Ru6CoNi (Pm-3)

This crystal was built from Ru6CoAg (Pm-3; itself made from Mo3Pt by substitution) by replacing Ag by Cu, then replacing Cu by Ni.

Method
The geometry is from r2SCAN (VASP, 500 eV cutoff) under symmetry constraints. Values from PBEsol (VASP) and the machine-learned potential SevenNet-l3i5 follow a separate relaxation.

Computing times, on virtual CPUs of a shared AMD EPYC server
Method | k-points | One run
r2SCAN (VASP) | 8×8×8 | not given
PBEsol (VASP) | 8×8×8 | not given
SevenNet-l3i5 | n/a | under 1 s on 1 CPU
PBEsol+DMFT (w2dynamics) | 10×10×10 | 19 min on 8 CPUs
One run is the wall time to compute the 8-atom cell from scratch, at fixed geometry with those k-points, plus any analysis of its bands, orbitals and charges, which differs between methods. DMFT's k-points and times are for primitive cells, which can have fewer atoms, and one run covers its bands and all the iterations of its loop.

A machine-learned potential finds that this structure, once disturbed, distorts and gains at least 124 meV per atom. In a related crystal, the spin moment per atom still moved on a denser k-mesh. r2SCAN tends to overstate a metal's moments. Optical values are for the mean permittivity over polarisations, from direct transitions, broadened by 0.1 eV or more, and lack excitons, local fields and phonons. They have a k-mesh of their own (12×12×12), which can leave them a few per cent off. Free electrons have Gaussian fillings of 0.2 eV here, and an assumed damping of 0.1 eV. In tests on known metals, the reflectance of orange or red light was typically 5 points off, but up to 30 in coloured ones such as copper and gold. In tests on known crystals, the index and extinction at 193 nm were typically 0.1 off, and at times 0.6. Bulk Ru6CoNi was computed with parallel spins. At its relaxed geometry under PBEsol, one antiparallel start ends about 15 meV per magnetic atom higher, and no other order was tried. That test may not hold for r2SCAN, which finds much larger moments.

Structure
The crystal is cubic, Pm-3 (No. 200), with a = 4.729 Å. Its sites are Co 1a (0, 0, 0); Ru 6f (0, 1/2, 0.250); Ni 1b (1/2, 1/2, 1/2).

Properties
Formation energy (eV/atom): r2SCAN gives 0.394, PBEsol gives 0.392, SevenNet-l3i5 gives 0.173
Spin moment per atom (μB): r2SCAN gives 0.16, PBEsol gives 0.08
Volume per atom (Å³): r2SCAN gives 13.22, PBEsol gives 12.94, SevenNet-l3i5 gives 13.29
Reflectance at 589 nm (%): r2SCAN gives 71.3, PBEsol gives 76.1
Refractive index at 589 nm: r2SCAN gives 2.47, PBEsol gives 2.12
Extinction coefficient at 193 nm: r2SCAN gives 2.46, PBEsol gives 2.46

It has no band gap in r2SCAN, and the states at the Fermi level are mainly Ru d. Dynamical mean-field theory (PBEsol+DMFT in w2dynamics; U = 7.3 eV and J = 0.88 eV on Co d; U = 8.5 eV and J = 0.93 eV on Ni d; U = 4.7 eV and J = 0.62 eV on Ru d) describes the paramagnet at 600 K. Such results depend on U and J. The paramagnet is a Fermi liquid. It has a mass enhancement of 1.5 and no large unscreened d moment.

Stability
At 0 K, SevenNet-l3i5 finds it unstable, with imaginary vibration at the zone centre (down to 45i cm⁻¹). In r2SCAN it is unstable against its elements.